Relaxed structures: WS3

Biaxial strain was applied to WS3 in the (111) plane. Positive strain is tensile. The atoms and the rest of the lattice relaxed, so that the only stress is the imposed one.

WS3 (Pm-3m), relaxed in optB88-vdW (VASP):
{"group": "Pm-3m", "cell": {"a": 4.69}, "sites": [["S", "3d", 0, 0, 0.5], ["W", "1a", 0, 0, 0]]}

WS3 (Pm-3m), relaxed in rev-vdW-DF2 (CP2K):
{"group": "Pm-3m", "cell": {"a": 4.666}, "sites": [["S", "3d", 0, 0, 0.5], ["W", "1a", 0, 0, 0]]}

WS3 (Pm-3m), -2.4% biaxial strain in the (111) plane, relaxed in r2SCAN (VASP):
{"group": "R-3m", "cell": {"a": 6.44, "c": 8.315}, "sites": [["S", "9d", 0, 0.5, 0.5], ["W", "3a", 0, 0, 0]]}

WS3 (Pm-3m), -2.4% biaxial strain in the (111) plane, relaxed in PBEsol (GPAW):
{"group": "R-3m", "cell": {"a": 6.411, "c": 8.294}, "sites": [["S", "9d", 0, 0.5, 0.5], ["W", "3a", 0, 0, 0]]}

WS3 (Pm-3m), -2.4% biaxial strain in the (111) plane, relaxed in optB88-vdW (VASP):
{"group": "R-3m", "cell": {"a": 6.473, "c": 8.366}, "sites": [["S", "9d", 0, 0.5, 0.5], ["W", "3a", 0, 0, 0]]}

WS3 (Pm-3m), -2.4% biaxial strain in the (111) plane, relaxed in rev-vdW-DF2 (CP2K):
{"group": "R-3m", "cell": {"a": 6.44, "c": 8.323}, "sites": [["S", "9d", 0, 0.5, 0.5], ["W", "3a", 0, 0, 0]]}

WS3 (Pm-3m), -1.2% biaxial strain in the (111) plane, relaxed in r2SCAN (VASP):
{"group": "R-3m", "cell": {"a": 6.52, "c": 8.198}, "sites": [["S", "9d", 0, 0.5, 0.5], ["W", "3a", 0, 0, 0]]}

WS3 (Pm-3m), -1.2% biaxial strain in the (111) plane, relaxed in PBEsol (GPAW):
{"group": "R-3m", "cell": {"a": 6.49, "c": 8.169}, "sites": [["S", "9d", 0, 0.5, 0.5], ["W", "3a", 0, 0, 0]]}

WS3 (Pm-3m), -1.2% biaxial strain in the (111) plane, relaxed in optB88-vdW (VASP):
{"group": "R-3m", "cell": {"a": 6.553, "c": 8.245}, "sites": [["S", "9d", 0, 0.5, 0.5], ["W", "3a", 0, 0, 0]]}

WS3 (Pm-3m), -1.2% biaxial strain in the (111) plane, relaxed in rev-vdW-DF2 (CP2K):
{"group": "R-3m", "cell": {"a": 6.519, "c": 8.202}, "sites": [["S", "9d", 0, 0.5, 0.5], ["W", "3a", 0, 0, 0]]}

WS3 (Pm-3m), +1.2% biaxial strain in the (111) plane, relaxed in r2SCAN (VASP):
{"group": "R-3m", "cell": {"a": 6.678, "c": 7.967}, "sites": [["S", "9d", 0, 0.5, 0.5], ["W", "3a", 0, 0, 0]]}

WS3 (Pm-3m), +1.2% biaxial strain in the (111) plane, relaxed in PBEsol (GPAW):
{"group": "R-3m", "cell": {"a": 6.647, "c": 7.921}, "sites": [["S", "9d", 0, 0.5, 0.5], ["W", "3a", 0, 0, 0]]}

WS3 (Pm-3m), +1.2% biaxial strain in the (111) plane, relaxed in optB88-vdW (VASP):
{"group": "R-3m", "cell": {"a": 6.712, "c": 8.003}, "sites": [["S", "9d", 0, 0.5, 0.5], ["W", "3a", 0, 0, 0]]}

WS3 (Pm-3m), +1.2% biaxial strain in the (111) plane, relaxed in rev-vdW-DF2 (CP2K):
{"group": "R-3m", "cell": {"a": 6.678, "c": 7.964}, "sites": [["S", "9d", 0, 0.5, 0.5], ["W", "3a", 0, 0, 0]]}

WS3 (Pm-3m), +2.4% biaxial strain in the (111) plane, relaxed in r2SCAN (VASP):
{"group": "R-3m", "cell": {"a": 6.757, "c": 7.853}, "sites": [["S", "9d", 0, 0.5, 0.5], ["W", "3a", 0, 0, 0]]}

WS3 (Pm-3m), +2.4% biaxial strain in the (111) plane, relaxed in PBEsol (GPAW):
{"group": "R-3m", "cell": {"a": 6.726, "c": 7.792}, "sites": [["S", "9d", 0, 0.5, 0.5], ["W", "3a", 0, 0, 0]]}

WS3 (Pm-3m), +2.4% biaxial strain in the (111) plane, relaxed in optB88-vdW (VASP):
{"group": "R-3m", "cell": {"a": 6.792, "c": 7.88}, "sites": [["S", "9d", 0, 0.5, 0.5], ["W", "3a", 0, 0, 0]]}

WS3 (Pm-3m), +2.4% biaxial strain in the (111) plane, relaxed in rev-vdW-DF2 (CP2K):
{"group": "R-3m", "cell": {"a": 6.757, "c": 7.841}, "sites": [["S", "9d", 0, 0.5, 0.5], ["W", "3a", 0, 0, 0]]}

WS3 (Pm-3m), +2.4% biaxial strain in the (111) plane, other dimensions held, relaxed in r2SCAN (VASP):
{"group": "R-3m", "cell": {"a": 6.757, "c": 8.082}, "sites": [["S", "9d", 0, 0.5, 0.5], ["W", "3a", 0, 0, 0]]}

WS3 (Pm-3m), +2.4% biaxial strain in the (111) plane, other dimensions held, relaxed in PBEsol (GPAW):
{"group": "R-3m", "cell": {"a": 6.726, "c": 8.045}, "sites": [["S", "9d", 0, 0.5, 0.5], ["W", "3a", 0, 0, 0]]}

WS3 (Pm-3m), +2.4% biaxial strain in the (111) plane, other dimensions held, relaxed in optB88-vdW (VASP):
{"group": "R-3m", "cell": {"a": 6.792, "c": 8.123}, "sites": [["S", "9d", 0, 0.5, 0.5], ["W", "3a", 0, 0, 0]]}

WS3 (Pm-3m), +2.4% biaxial strain in the (111) plane, other dimensions held, relaxed in rev-vdW-DF2 (CP2K):
{"group": "R-3m", "cell": {"a": 6.757, "c": 8.081}, "sites": [["S", "9d", 0, 0.5, 0.5], ["W", "3a", 0, 0, 0]]}
